Relaxed structures: NbPt12Al3

In NbPt12Al3, one Al atom in 6 (site 2 of 2) was replaced by Si, Cd or In. All runs used one cell of 32 atoms, in which the atoms and the lattice relaxed.

NbPt12Al3 (P4/mmm), relaxed in r2SCAN:
{"group": "P4/mmm", "cell": {"a": 3.917, "c": 15.615}, "sites": [["Al", "1b", 0, 0, 0.5], ["Al", "2g", 0, 0, 0.259], ["Nb", "1a", 0, 0, 0], ["Pt", "1c", 0.5, 0.5, 0], ["Pt", "1d", 0.5, 0.5, 0.5], ["Pt", "2h", 0.5, 0.5, 0.2508], ["Pt", "4i", 0, 0.5, 0.1257], ["Pt", "4i", 0, 0.5, 0.3763]]}

NbPt12Al3 (P4/mmm), relaxed in PBEsol:
{"group": "P4/mmm", "cell": {"a": 3.899, "c": 15.552}, "sites": [["Al", "1b", 0, 0, 0.5], ["Al", "2g", 0, 0, 0.2582], ["Nb", "1a", 0, 0, 0], ["Pt", "1c", 0.5, 0.5, 0], ["Pt", "1d", 0.5, 0.5, 0.5], ["Pt", "2h", 0.5, 0.5, 0.2507], ["Pt", "4i", 0, 0.5, 0.1254], ["Pt", "4i", 0, 0.5, 0.3762]]}

NbPt12Al3 (P4/mmm), relaxed in HSE06:
{"group": "P4/mmm", "cell": {"a": 3.906, "c": 15.572}, "sites": [["Al", "1b", 0, 0, 0.5], ["Al", "2g", 0, 0, 0.259], ["Nb", "1a", 0, 0, 0], ["Pt", "1c", 0.5, 0.5, 0], ["Pt", "1d", 0.5, 0.5, 0.5], ["Pt", "2h", 0.5, 0.5, 0.2508], ["Pt", "4i", 0, 0.5, 0.1252], ["Pt", "4i", 0, 0.5, 0.3763]]}

NbPt12Al3 (P4/mmm), relaxed in HISS:
{"group": "P4/mmm", "cell": {"a": 3.894, "c": 15.523}, "sites": [["Al", "1b", 0, 0, 0.5], ["Al", "2g", 0, 0, 0.2589], ["Nb", "1a", 0, 0, 0], ["Pt", "1c", 0.5, 0.5, 0], ["Pt", "1d", 0.5, 0.5, 0.5], ["Pt", "2h", 0.5, 0.5, 0.2508], ["Pt", "4i", 0, 0.5, 0.1252], ["Pt", "4i", 0, 0.5, 0.3763]]}

Si substituting for Al (site 2 of 2) in NbPt12Al3 (P4/mmm), 1 in 6, relaxed in r2SCAN:
32
Lattice="-3.92 3.9148 0.0087 -3.92 -3.9148 -0.0087 3.92 0.0349 15.6621" pbc="T T T"
Pt -3.92 -1.945 1.908
Pt -5.944 -0.049 1.979
Pt -1.896 -0.049 1.979
Pt -3.92 1.861 1.995
Al -3.92 0.034 3.89
Pt -2.061 -2.017 3.951
Si 0 0.287 3.961
Pt -1.859 1.898 3.96
Pt 0 -1.399 5.647
Pt -5.412 0.02 5.909
Pt -2.428 0.02 5.909
Pt -3.92 -2.363 6.011
Pt -1.884 -1.916 7.784
Pt -2.036 1.999 7.793
Al 0 -0.065 7.933
Al -3.92 0.053 7.959
Pt 0 2.03 9.711
Pt 0 -1.975 9.821
Pt -1.912 0.032 9.761
Pt 1.912 0.032 9.761
Al -3.92 -0.005 11.615
Al 0 0.034 11.618
Pt -1.996 -1.933 11.725
Pt -1.924 1.982 11.734
Pt 0 -1.948 13.672
Pt -1.95 0.02 13.693
Pt 1.95 0.02 13.693
Pt 0 1.983 13.708
Nb 0 3.925 15.626
Nb 0 0.031 15.654
Pt -1.957 1.971 15.663
Pt 1.957 1.971 15.663

Si substituting for Al (site 2 of 2) in NbPt12Al3 (P4/mmm), 1 in 6, relaxed in PBEsol:
32
Lattice="-3.8996 3.8922 0.0065 -3.8996 -3.8922 -0.0065 3.8996 0.0261 15.604" pbc="T T T"
Pt -3.9 -1.93 1.903
Pt -5.903 -0.036 1.966
Pt -1.896 -0.036 1.966
Pt -3.9 1.873 1.989
Pt -2.042 -1.998 3.927
Al -3.9 0.024 3.893
Pt -1.857 1.895 3.933
Si 0 0.211 3.954
Pt -3.9 2.419 5.677
Pt -5.444 0.017 5.881
Pt -2.355 0.017 5.881
Pt -3.9 -2.305 5.95
Pt -1.891 -1.914 7.761
Pt -2.008 1.978 7.767
Al -3.9 0.035 7.907
Al 0 -0.039 7.886
Pt -1.908 0.024 9.726
Pt 1.908 0.024 9.726
Pt 0 2.005 9.693
Pt 0 -1.965 9.767
Al -3.9 0.001 11.579
Al 0 0.024 11.581
Pt -1.972 -1.928 11.685
Pt -1.928 1.964 11.691
Pt 0 -1.939 13.634
Pt -1.942 0.014 13.646
Pt 1.942 0.014 13.646
Pt 0 1.965 13.652
Nb 0 0.023 15.596
Pt -1.943 1.956 15.605
Pt 1.943 1.956 15.605
Nb 0 3.898 15.573

Si substituting for Al (site 2 of 2) in NbPt12Al3 (P4/mmm), 1 in 6, relaxed in HSE06:
32
Lattice="-3.9143 3.8981 0.0108 -3.9143 -3.8981 -0.0108 3.9143 0.0431 15.618" pbc="T T T"
Pt -3.914 -1.95 1.888
Pt -5.92 -0.047 1.956
Pt -1.908 -0.047 1.956
Pt -3.914 1.863 1.992
Pt -2.071 -2.008 3.925
Al -3.914 0.035 3.9
Pt -1.844 1.89 3.936
Si 0 0.277 3.989
Pt -3.914 2.465 5.639
Pt -5.444 0.024 5.888
Pt -2.384 0.024 5.888
Pt -3.914 -2.315 5.994
Pt -1.878 -1.902 7.767
Pt -2.036 1.996 7.778
Al 0 -0.052 7.902
Al -3.914 0.061 7.918
Pt -1.909 0.038 9.733
Pt 1.909 0.038 9.733
Pt 0 2.031 9.685
Pt 0 -1.96 9.796
Al -3.914 0.002 11.582
Al 0 0.044 11.58
Pt -1.994 -1.918 11.695
Pt -1.921 1.98 11.705
Pt 0 -1.929 13.645
Pt -1.949 0.027 13.663
Pt 1.949 0.027 13.663
Pt 0 1.981 13.679
Nb 0 0.038 15.614
Pt -1.95 1.969 15.619
Pt 1.95 1.969 15.619
Nb 0 3.916 15.584

Si substituting for Al (site 2 of 2) in NbPt12Al3 (P4/mmm), 1 in 6, relaxed in HISS:
32
Lattice="-3.9042 3.8873 0.0111 -3.9042 -3.8873 -0.0111 3.9042 0.0444 15.5595" pbc="T T T"
Nb -3.904 -0.006 0
Pt -3.904 -1.952 1.877
Pt -5.9 -0.049 1.947
Pt -1.908 -0.049 1.947
Pt -3.904 1.859 1.986
Pt -2.073 -2.005 3.909
Al -3.904 0.04 3.897
Pt -1.831 1.882 3.92
Si 0 0.285 3.995
Pt -3.904 2.446 5.606
Pt -5.449 0.027 5.868
Pt -2.359 0.027 5.868
Pt -3.904 -2.287 5.978
Pt -1.874 -1.895 7.74
Pt -2.03 1.992 7.751
Al 0 -0.05 7.865
Al -3.904 0.061 7.881
Pt -1.913 0.039 9.694
Pt 1.913 0.039 9.694
Pt 0 2.018 9.654
Pt 0 -1.945 9.755
Al -3.904 0.005 11.539
Al 0 0.045 11.536
Pt -1.985 -1.913 11.649
Pt -1.92 1.975 11.66
Pt 0 -1.924 13.593
Pt -1.944 0.027 13.61
Pt 1.944 0.027 13.61
Pt 0 1.975 13.625
Nb 0 3.904 15.527
Pt -1.944 1.964 15.558
Pt 1.944 1.964 15.558

Cd substituting for Al (site 2 of 2) in NbPt12Al3 (P4/mmm), 1 in 6, relaxed in r2SCAN:
{"group": "I4mm", "cell": {"a": 5.563, "c": 31.292}, "sites": [["Al", "2a", 0, 0, 0.2496], ["Al", "2a", 0, 0, 0.371], ["Al", "2a", 0, 0, 0.6303], ["Al", "2a", 0, 0, 0.7501], ["Al", "2a", 0, 0, 0.8706], ["Cd", "2a", 0, 0, 0.1266], ["Nb", "2a", 0, 0, 0.0001], ["Nb", "2a", 0, 0, 0.4992], ["Pt", "4b", 0, 0.5, 0.1258], ["Pt", "4b", 0, 0.5, 0.2514], ["Pt", "4b", 0, 0.5, 0.3745], ["Pt", "4b", 0, 0.5, 0.4989], ["Pt", "8c", 0.2469, 0.2469, 0.5611], ["Pt", "8c", 0.247, 0.247, 0.6903], ["Pt", "8c", 0.2496, 0.2496, 0.9365], ["Pt", "8c", 0.2499, 0.2499, 0.3124]]}

Cd substituting for Al (site 2 of 2) in NbPt12Al3 (P4/mmm), 1 in 6, relaxed in PBEsol:
{"group": "I4mm", "cell": {"a": 5.534, "c": 31.172}, "sites": [["Al", "2a", 0, 0, 0.2497], ["Al", "2a", 0, 0, 0.3712], ["Al", "2a", 0, 0, 0.6298], ["Al", "2a", 0, 0, 0.7501], ["Al", "2a", 0, 0, 0.871], ["Cd", "2a", 0, 0, 0.1265], ["Nb", "2a", 0, 0, 0.0001], ["Nb", "2a", 0, 0, 0.4994], ["Pt", "4b", 0, 0.5, 0.1257], ["Pt", "4b", 0, 0.5, 0.2512], ["Pt", "4b", 0, 0.5, 0.3746], ["Pt", "4b", 0, 0.5, 0.499], ["Pt", "8c", 0.2471, 0.2471, 0.5612], ["Pt", "8c", 0.2472, 0.2472, 0.6901], ["Pt", "8c", 0.2497, 0.2497, 0.9367], ["Pt", "8c", 0.25, 0.25, 0.3124]]}

Cd substituting for Al (site 2 of 2) in NbPt12Al3 (P4/mmm), 1 in 6, relaxed in HSE06:
{"group": "I4mm", "cell": {"a": 5.546, "c": 31.221}, "sites": [["Al", "2a", 0, 0, 0.2496], ["Al", "2a", 0, 0, 0.371], ["Al", "2a", 0, 0, 0.6303], ["Al", "2a", 0, 0, 0.7501], ["Al", "2a", 0, 0, 0.8707], ["Cd", "2a", 0, 0, 0.1265], ["Nb", "2a", 0, 0, 0.0001], ["Nb", "2a", 0, 0, 0.4992], ["Pt", "4b", 0, 0.5, 0.1258], ["Pt", "4b", 0, 0.5, 0.2514], ["Pt", "4b", 0, 0.5, 0.3746], ["Pt", "4b", 0, 0.5, 0.4988], ["Pt", "8c", 0.247, 0.247, 0.5608], ["Pt", "8c", 0.247, 0.247, 0.6904], ["Pt", "8c", 0.2497, 0.2497, 0.9367], ["Pt", "8c", 0.2499, 0.2499, 0.3124]]}

Cd substituting for Al (site 2 of 2) in NbPt12Al3 (P4/mmm), 1 in 6, relaxed in HISS:
{"group": "I4mm", "cell": {"a": 5.53, "c": 31.114}, "sites": [["Al", "2a", 0, 0, 0.2495], ["Al", "2a", 0, 0, 0.371], ["Al", "2a", 0, 0, 0.6302], ["Al", "2a", 0, 0, 0.75], ["Al", "2a", 0, 0, 0.8707], ["Cd", "2a", 0, 0, 0.1265], ["Nb", "2a", 0, 0, 0.0001], ["Nb", "2a", 0, 0, 0.4994], ["Pt", "4b", 0, 0.5, 0.1259], ["Pt", "4b", 0, 0.5, 0.2514], ["Pt", "4b", 0, 0.5, 0.3745], ["Pt", "4b", 0, 0.5, 0.4988], ["Pt", "8c", 0.247, 0.247, 0.6904], ["Pt", "8c", 0.2471, 0.2471, 0.5608], ["Pt", "8c", 0.2497, 0.2497, 0.9367], ["Pt", "8c", 0.25, 0.25, 0.3124]]}

In substituting for Al (site 2 of 2) in NbPt12Al3 (P4/mmm), 1 in 6, relaxed in r2SCAN:
{"group": "I4mm", "cell": {"a": 5.564, "c": 31.336}, "sites": [["Al", "2a", 0, 0, 0.2504], ["Al", "2a", 0, 0, 0.3708], ["Al", "2a", 0, 0, 0.6304], ["Al", "2a", 0, 0, 0.7508], ["Al", "2a", 0, 0, 0.8705], ["In", "2a", 0, 0, 0.1273], ["Nb", "2a", 0, 0, 0.4988], ["Nb", "2a", 0, 0, 0.9994], ["Pt", "4b", 0, 0.5, 0.1255], ["Pt", "4b", 0, 0.5, 0.2513], ["Pt", "4b", 0, 0.5, 0.3746], ["Pt", "4b", 0, 0.5, 0.4989], ["Pt", "8c", 0.247, 0.247, 0.6903], ["Pt", "8c", 0.2473, 0.2473, 0.561], ["Pt", "8c", 0.2497, 0.2497, 0.9365], ["Pt", "8c", 0.2499, 0.2499, 0.3124]]}

In substituting for Al (site 2 of 2) in NbPt12Al3 (P4/mmm), 1 in 6, relaxed in PBEsol:
{"group": "I4mm", "cell": {"a": 5.536, "c": 31.215}, "sites": [["Al", "2a", 0, 0, 0.2504], ["Al", "2a", 0, 0, 0.3711], ["Al", "2a", 0, 0, 0.6299], ["Al", "2a", 0, 0, 0.7509], ["Al", "2a", 0, 0, 0.8709], ["In", "2a", 0, 0, 0.1272], ["Nb", "2a", 0, 0, 0.4989], ["Nb", "2a", 0, 0, 0.9994], ["Pt", "4b", 0, 0.5, 0.1254], ["Pt", "4b", 0, 0.5, 0.2512], ["Pt", "4b", 0, 0.5, 0.3746], ["Pt", "4b", 0, 0.5, 0.4989], ["Pt", "8c", 0.2471, 0.2471, 0.6901], ["Pt", "8c", 0.2474, 0.2474, 0.5609], ["Pt", "8c", 0.2497, 0.2497, 0.9367], ["Pt", "8c", 0.2499, 0.2499, 0.3125]]}

In substituting for Al (site 2 of 2) in NbPt12Al3 (P4/mmm), 1 in 6, relaxed in HSE06:
{"group": "I4mm", "cell": {"a": 5.548, "c": 31.258}, "sites": [["Al", "2a", 0, 0, 0.2504], ["Al", "2a", 0, 0, 0.3707], ["Al", "2a", 0, 0, 0.6305], ["Al", "2a", 0, 0, 0.7508], ["Al", "2a", 0, 0, 0.8706], ["In", "2a", 0, 0, 0.1272], ["Nb", "2a", 0, 0, 0.4989], ["Nb", "2a", 0, 0, 0.9994], ["Pt", "4b", 0, 0.5, 0.1255], ["Pt", "4b", 0, 0.5, 0.2514], ["Pt", "4b", 0, 0.5, 0.3746], ["Pt", "4b", 0, 0.5, 0.4989], ["Pt", "8c", 0.2471, 0.2471, 0.6904], ["Pt", "8c", 0.2474, 0.2474, 0.5607], ["Pt", "8c", 0.2497, 0.2497, 0.9367], ["Pt", "8c", 0.25, 0.25, 0.3125]]}

In substituting for Al (site 2 of 2) in NbPt12Al3 (P4/mmm), 1 in 6, relaxed in HISS:
{"group": "I4mm", "cell": {"a": 5.53, "c": 31.159}, "sites": [["Al", "2a", 0, 0, 0.2504], ["Al", "2a", 0, 0, 0.3708], ["Al", "2a", 0, 0, 0.6304], ["Al", "2a", 0, 0, 0.7508], ["Al", "2a", 0, 0, 0.8707], ["In", "2a", 0, 0, 0.1272], ["Nb", "2a", 0, 0, 0.4989], ["Nb", "2a", 0, 0, 0.9994], ["Pt", "4b", 0, 0.5, 0.1255], ["Pt", "4b", 0, 0.5, 0.2514], ["Pt", "4b", 0, 0.5, 0.3745], ["Pt", "4b", 0, 0.5, 0.4989], ["Pt", "8c", 0.2472, 0.2472, 0.6903], ["Pt", "8c", 0.2475, 0.2475, 0.5607], ["Pt", "8c", 0.2497, 0.2497, 0.9367], ["Pt", "8c", 0.25, 0.25, 0.3125]]}
